Ta3Nb3Al2B4 (P-3m1)

Ta3Nb3Al2B4 was modelled from Ta3Nb3Al2C4 (P-3m1; itself made from Ta3AlC2 by substitution) by replacing C by B.

How was it computed?
The geometry is from PBEsol (VASP, 520 eV cutoff) under symmetry constraints. Values from the machine-learned potential MACE-MPA-0 follow a separate relaxation.

Computing times, on virtual CPUs of a shared Intel Xeon server
Method | k-points | One run
PBEsol (VASP) | 13×13×2 | 2.4 min on 2 CPUs
MACE-MPA-0 | n/a | under 1 s on 1 CPU
One run is the wall time to compute the 12-atom cell from scratch, at fixed geometry with those k-points, plus any analysis of its bands, orbitals and charges, which differs between methods.

The density of states is a broadened average over interpolated bands, and can be 20% or more from the value at the Fermi level itself.

Where are the atoms?
The crystal is trigonal (P-3m1). Its primitive cell in extended XYZ format, in Å:
12
Lattice="3.2133 0 0 -1.6066 2.7828 0 0 0 18.8097" pbc="T T T"
B 1.607 0.928 8.058
B 1.607 0.928 1.345
B 0 1.855 10.751
B 0 1.855 17.465
Al 0 0 4.705
Al 0 0 14.104
Nb 1.607 0.928 11.948
Nb 0 1.855 6.862
Nb 0 0 0
Ta 0 1.855 2.542
Ta 1.607 0.928 16.268
Ta 0 0 9.405

What is known of its stability?
At 0 K, MACE-MPA-0 finds no imaginary vibration in a supercell of 48 atoms.

What does the calculation predict?
Method | Formation energy (eV/atom) | Volume per atom (Å³) | Bulk modulus (GPa) | Density of states within 0.4 eV of E_F (states/eV per atom)
PBEsol | −0.521 | 14.02 | n/a | 0.31
MACE-MPA-0 | −0.500 | 14.18 | 174 | n/a

It has no band gap in PBEsol, and the states at the Fermi level are mainly Nb d and Ta d.